Relaxed structures: HgS

In HgS, one S atom in 12 was replaced by P, Te or Bi. All runs used one cell of 24 atoms, in which the atoms and the lattice relaxed.

P substituting for S in HgS (P3221), 1 in 12, spin-polarized, relaxed in r2SCAN+D3(BJ) (VASP):
24
Lattice="8.4218 0 0 -4.2109 7.2033 0.0162 0 0.0214 9.5345" pbc="T T T"
Hg 1.517 2.543 0.017
Hg 5.752 2.62 0.016
Hg -0.56 6.188 0.05
P 2.125 0.004 1.589
S 6.367 0.004 1.589
S 0.057 3.58 1.601
S 4.268 3.631 1.593
Hg 3.651 1.022 3.144
Hg 7.835 0.993 3.199
Hg 1.541 4.59 3.178
Hg -2.694 4.667 3.177
S 0.987 1.814 4.803
S 5.246 1.809 4.788
S -1.068 5.425 4.756
S 3.148 5.361 4.762
Hg -0.933 3.634 6.347
Hg 1.131 0.014 6.356
Hg 5.366 0.014 6.356
Hg 3.278 3.598 6.381
S 1.036 5.423 7.941
S 5.198 5.418 7.926
S 3.143 1.807 7.973
S -1.063 1.871 7.967
Hg 3.625 6.238 9.53

P substituting for S in HgS (P3221), 1 in 12, spin-polarized, relaxed in rev-vdW-DF2 (VASP):
24
Lattice="8.366 0 0 -4.183 7.181 0.0269 0 0.0354 9.5317" pbc="T T T"
Hg 5.67 2.55 0.02
Hg 1.468 2.367 0.082
Hg -0.595 6.127 0.058
P 2.037 0.006 1.589
S 6.264 0.006 1.589
S -0.013 3.573 1.606
S 4.17 3.62 1.598
Hg 3.588 1.066 3.146
Hg -2.715 4.826 3.122
Hg 7.741 1.061 3.207
Hg 1.487 4.643 3.184
S 1.022 1.867 4.8
S 5.253 1.858 4.777
S 3.164 5.401 4.758
S -1.019 5.469 4.767
Hg 1.208 0.024 6.354
Hg 5.392 0.024 6.354
Hg -0.86 3.634 6.357
Hg 3.323 3.594 6.379
S 5.205 5.361 7.935
S -1.019 1.827 7.978
S 3.164 1.76 7.969
S 1.07 5.371 7.958
Hg 3.558 6.167 9.529

Te substituting for S in HgS (P3221), 1 in 12, relaxed in r2SCAN+D3(BJ) (VASP) (doubtful: two programs disagree under rev-vdW-DF2):
24
Lattice="8.4847 0 0 -4.2423 7.3377 -0.0012 0 -0.0015 9.6161" pbc="T T T"
Hg 5.79 2.68 0.032
Te 2.051 0 1.603
S 6.384 0 1.603
S 4.316 3.631 1.643
S 0.074 3.706 1.561
Hg 5.794 4.644 3.248
Hg 1.548 4.657 3.173
Hg 7.816 1.002 3.256
Hg 3.755 1.116 3.286
S 3.168 5.425 4.743
S 0.962 1.789 4.837
S 5.383 1.825 4.891
S -1.087 5.422 4.854
Hg 1.109 -0.001 6.411
Hg 5.446 -0.001 6.411
Hg 3.273 3.677 6.369
Hg -0.97 3.659 6.451
S 1.141 5.51 7.929
S 3.155 1.913 7.966
S 5.205 5.547 7.983
S -1.074 1.91 8.077
Hg -0.488 6.22 9.534
Hg 1.552 2.692 9.573
Hg 3.574 6.334 9.564

Te substituting for S in HgS (P3221), 1 in 12, relaxed in rev-vdW-DF2 (VASP) (doubtful: two programs disagree under rev-vdW-DF2):
24
Lattice="8.4679 0 0 -4.2339 7.3528 0.0081 0 0.0107 9.6109" pbc="T T T"
Hg 5.746 2.635 0.031
Te 1.991 0.002 1.602
S 6.329 0.002 1.602
S 4.253 3.644 1.637
S 0.019 3.712 1.574
Hg 1.513 4.721 3.181
Hg 7.782 1.062 3.252
Hg 3.713 1.167 3.287
Hg 5.746 4.698 3.253
S 3.187 5.486 4.747
S 0.998 1.84 4.837
S 5.398 1.872 4.886
S -1.06 5.473 4.854
Hg 1.173 0.007 6.407
Hg 5.486 0.007 6.407
Hg -0.914 3.669 6.449
Hg 3.32 3.698 6.373
S 1.164 5.495 7.936
S 3.174 1.894 7.969
S 5.232 5.527 7.985
S -1.047 1.881 8.075
Hg -0.521 6.201 9.535
Hg 1.512 2.669 9.57
Hg 3.548 6.305 9.571

Bi substituting for S in HgS (P3221), 1 in 12, spin-polarized, relaxed in r2SCAN+D3(BJ) (VASP):
24
Lattice="8.6376 0 0 -4.3188 7.2557 -0.0293 0 -0.039 9.6332" pbc="T T T"
Hg 5.943 2.691 0.03
Bi 1.998 -0.007 1.606
S 6.492 -0.007 1.606
S 0.126 3.604 1.567
S 4.445 3.639 1.615
Hg 1.624 4.551 3.152
Hg 7.906 0.971 3.296
Hg 3.851 1.077 3.293
Hg 5.903 4.576 3.273
S 3.246 5.313 4.712
S -1.115 5.391 4.834
S 0.903 1.776 4.872
S 5.508 1.821 4.93
Hg 1.071 -0.026 6.422
Hg 5.58 -0.026 6.422
Hg -0.973 3.62 6.441
Hg 3.346 3.584 6.374
S 1.189 5.383 7.885
S 5.222 5.428 7.943
S 3.204 1.813 7.981
S -1.073 1.89 8.103
Hg 1.584 2.627 9.542
Hg -0.468 6.126 9.522
Hg 3.587 6.233 9.519

Bi substituting for S in HgS (P3221), 1 in 12, spin-polarized, relaxed in rev-vdW-DF2 (VASP) (doubtful):
24
Lattice="8.588 0 0 -4.294 7.2026 -0.0344 0 -0.0452 9.6942" pbc="T T T"
Hg 5.853 2.597 0.025
Bi 1.942 -0.008 1.616
S 6.421 -0.008 1.616
S 0.045 3.613 1.567
S 4.339 3.575 1.63
Hg 1.559 4.591 3.172
Hg 7.852 1.023 3.318
Hg 5.823 4.601 3.278
Hg 3.803 1.049 3.351
S 3.242 5.329 4.733
S 0.947 1.812 4.908
S -1.085 5.382 4.866
S 5.511 1.847 4.954
Hg 3.382 3.555 6.399
Hg 1.153 -0.03 6.463
Hg 5.619 -0.03 6.463
Hg -0.912 3.587 6.492
S 1.216 5.295 7.937
S 3.209 1.76 8.025
S 5.241 5.33 7.983
S -1.052 1.813 8.158
Hg -0.491 6.093 9.54
Hg 1.529 2.541 9.613
Hg 3.558 6.119 9.574
